Computed properties of SrLuCo4Ge4 (Cmmm)

SrLuCo4Ge4 was derived from BaCo2Ge2 (I4/mmm) by replacing Ba by Lu, then replacing 50% of the Lu by Sr in an ordered pattern.

The geometry is from r2SCAN (500 eV cutoff) under symmetry constraints. Values from the hybrid HSE06, PBEsol and the machine-learned potential PET-OMat-S follow a separate relaxation.

Computing times, on virtual CPUs of a shared AMD EPYC server
Method | k-points | One run
r2SCAN | 7×6×7 | 83 s on 1 CPU
PBEsol | 7×6×7 | 65 s on 1 CPU
r2SCAN (second run) | 7×6×7 | 56 s on 1 CPU
HSE06 | 7×6×7 | 60 s on 8 CPUs
HSEsol | 7×6×7 | 68 s on 8 CPUs
PET-OMat-S | n/a | under 1 s on 1 CPU
One run is the wall time to compute the 10-atom cell from scratch, at fixed geometry with those k-points, plus any analysis of its bands, orbitals and charges, which differs between methods.

The properties listed below are for a state with no moment on Co. HSE06 tends to make a metal's bands too wide and its moments too large, so a GGA is often nearer to measurement. The density of states is a broadened average over interpolated bands, and can be 20% or more from the value at the Fermi level itself.

data_SrLuCo4Ge4
_symmetry_space_group_name_H-M 'Cmmm'
_symmetry_Int_Tables_number 65
_cell_length_a 5.588
_cell_length_b 10.216
_cell_length_c 5.601
_cell_angle_alpha 90
_cell_angle_beta 90
_cell_angle_gamma 90
loop_
_atom_site_label
_atom_site_fract_x
_atom_site_fract_y
_atom_site_fract_z
Co1 0.25 0.25 0.2565
Ge1 0 0.1287 0.5
Ge2 0 0.3654 0
Sr1 0 0 0
Lu1 0 0.5 0.5

At 0 K, r2SCAN finds no imaginary vibration at the zone centre. Its r2SCAN energy of mixing from LuCo2Ge2 and SrCo2Ge2 in the I4/mmm structure is +34 meV/atom.

Property | r2SCAN | HSE06 | PBEsol | PET-OMat-S
Formation energy (eV/atom) | −0.404 | −0.285 | −0.522 | −0.470
Volume per atom (Å³) | 15.99 | 15.91 | 15.68 | 16.40
Bulk modulus (GPa) | n/a | 121 | 122 | 105
Density of states within 0.4 eV of E_F (states/eV per atom) | 0.56 | 0.26 | 0.66 | n/a
Shear modulus (GPa) | n/a | 83 | 70 | 61
Debye temperature from elasticity (K) | n/a | 417 | 384 | 359

It has no band gap in r2SCAN. It has none in HSE06 or HSEsol either.